Sr2ZnHg3Al4 (Amm2)

Sr2ZnHg3Al4 was derived from SrZn2Al2 (I4/mmm) by replacing 75% of the Zn by Hg in an ordered pattern.

Method
Structure relaxed by r2SCAN in our DFT code. Relaxed separately: PBEsol (our DFT code) and the machine-learned potential PET-OMAD-S.

Computing times, on virtual CPUs of a shared AMD EPYC server
Method | k-points | One run
r2SCAN (our DFT code) | 5×5×5 | 80 s on 1 CPU
r2SCAN (VASP) | 5×5×5 | not given
PBEsol (our DFT code) | 5×5×5 | 45 s on 1 CPU
SCAN (VASP) | 5×5×5 | not given
HSE06 (our DFT code) | 5×5×5 | 83 s on 4 CPUs
PET-OMAD-S | n/a | under 1 s on 1 CPU
One run is the wall time to compute the 10-atom cell from scratch, at fixed geometry with those k-points, plus any analysis of its bands, orbitals and charges, which differs between methods.

The density of states is a broadened average over interpolated bands, and can be 20% or more from the value at the Fermi level itself.

Structure
The crystal is orthorhombic (Amm2). Its primitive cell in extended XYZ format, in Å:
10
Lattice="-4.4031 4.4031 0 -4.3615 -4.3615 0 2.1808 2.1808 5.9019" pbc="T T T"
Al -4.543 2.255 2.904
Al -4.221 -2.214 2.904
Al -6.617 0.182 2.904
Al -2.148 -0.14 2.904
Hg 0 0 4.609
Hg -4.382 0.021 4.474
Hg -2.202 2.202 1.535
Zn -2.181 -2.181 1.323
Sr 0 0 0.029
Sr -4.382 0.021 0.022

Properties
Formation energy (eV/atom): r2SCAN gives −0.364, PBEsol gives −0.366, PET-OMAD-S gives −0.357
Volume per atom (Å³): r2SCAN gives 22.67, PBEsol gives 22.17, PET-OMAD-S gives 22.13
Bulk modulus (GPa): PBEsol gives 62, PET-OMAD-S gives 58
Density of states within 0.4 eV of E_F (states/eV per atom): r2SCAN gives 0.32, PBEsol gives 0.35

It has no band gap in r2SCAN. It has none in HSE06 either.

Stability
At 0 K, r2SCAN finds no imaginary vibration at the zone centre. Its r2SCAN energy of mixing from SrZn2Al2 and SrHg2Al2 in the I4/mmm structure is −11 meV/atom.